Crystal record: Ba2VOF6 (Cc)

The starting structure is that of Ba2TiOF6 (Cc), with Ti replaced by V.

Method
VASP relaxed the atoms and the lattice in PBE+U, with PBE PAW potentials (O, F, V_pv, Ba_sv_GW), a 520 eV cutoff, Gaussian smearing of 0.05 eV, U = 3.25 eV on V d and 4×4×4 k-points along the computed cell's own vectors. r2SCAN was run once at that geometry, with no U, from the same starting spins. The spins are collinear and spin–orbit coupling is left out, so no moment has an orbital part. An atom's moment is the part within a sphere round it, so the atoms' moments needn't add up to the cell's. In a test, such moments on V to Ni lay typically 0.2 to 0.4 μB from measured ordered moments. In a test, a search of spin orders like the one below ended with antiparallel spins for three in four known antiferromagnets, and with parallel ones for seven in eight ferromagnets.

Computing times, on virtual CPUs of a shared Intel Xeon server
Method | k-points | Work | Runs | Total CPU time
PBE+U (VASP) | 4×4×4 | 1 cell of 20 atoms, relaxed | 3 | 3.5 h
r2SCAN (VASP) | 4×4×4 | 1 cell of 20 atoms, fixed geometry | 1 | 2.5 h
A total includes any relaxation, mostly from another method's geometry, and further runs for band edges, spin states, other properties or references, whose cells and meshes can differ.

The PBE+U formation energy is against the pure elements, each relaxed by the same method but with no U on V. It includes the fitted corrections of Wang et al. (2021) that the Materials Project uses: −0.687 eV for each O, −0.462 eV for each F and −1.700 eV for each V. In a test on known compounds, such values lay typically 0.05 eV per atom from measured enthalpies, and over 0.18 in one case of ten. It doesn't show whether the crystal is stable against other compounds.

Results
Net spin moment of the 20-atom cell: PBE+U gives 2.00 μB, r2SCAN gives 2.00 μB
Formation energy: PBE+U gives −3.717 eV/atom
Volume: PBE+U gives 15.86 Å³ per atom

In PBE+U the state given has parallel spins, and a gap at the computed k-points. Its spins started with sizes of 3 μB on V. The crystal was first relaxed from a start with parallel spins, and one other pattern of signs was then tried at that geometry. The first state is the one given. The other had antiparallel spins that cancel, and lay within 1 meV per atom of V of it, above or below. So small a difference leaves the true order open. The relaxation kept the symmetry of the atoms and their starting spins. Any distortions of under 0.02 Å were then averaged out.

Structure
The crystal is monoclinic (Cc). Its 20-atom cell in fractional coordinates:
a, b, c = 7.452, 7.452, 7.202 Å; α, β, γ = 117.06°, 117.06°, 78.12°
O 0.3887 0.274 0.3624
O 0.274 0.3887 0.8624
F 0.8474 0.9227 0.1086
F 0.4221 0.6026 0.7628
F 0.397 0.0568 0.9539
F 0.6045 0.2388 0.7632
F 0.0528 0.2396 0.9811
F 0.5515 0.8455 0.2815
F 0.8455 0.5515 0.7815
F 0.0568 0.397 0.4539
F 0.2388 0.6045 0.2632
F 0.6026 0.4221 0.2628
F 0.9227 0.8474 0.6086
F 0.2396 0.0528 0.4811
V 0.32 0.3341 0.0873
V 0.3341 0.32 0.5873
Ba 0.8233 0.5798 0.1571
Ba 0.8286 0.1719 0.499
Ba 0.1719 0.8286 0.999
Ba 0.5798 0.8233 0.6571

Spin moments in μB, in the same order of atoms:
PBE+U: −0.09 −0.09 0.00 0.01 0.01 0.00 0.01 0.00 0.00 0.01 0.00 0.01 0.00 0.01 1.04 1.04 0.00 0.00 0.00 0.00
r2SCAN: −0.12 −0.12 0.00 0.01 0.01 0.01 0.01 0.00 0.00 0.01 0.01 0.01 0.00 0.01 1.04 1.04 0.00 0.00 0.00 0.00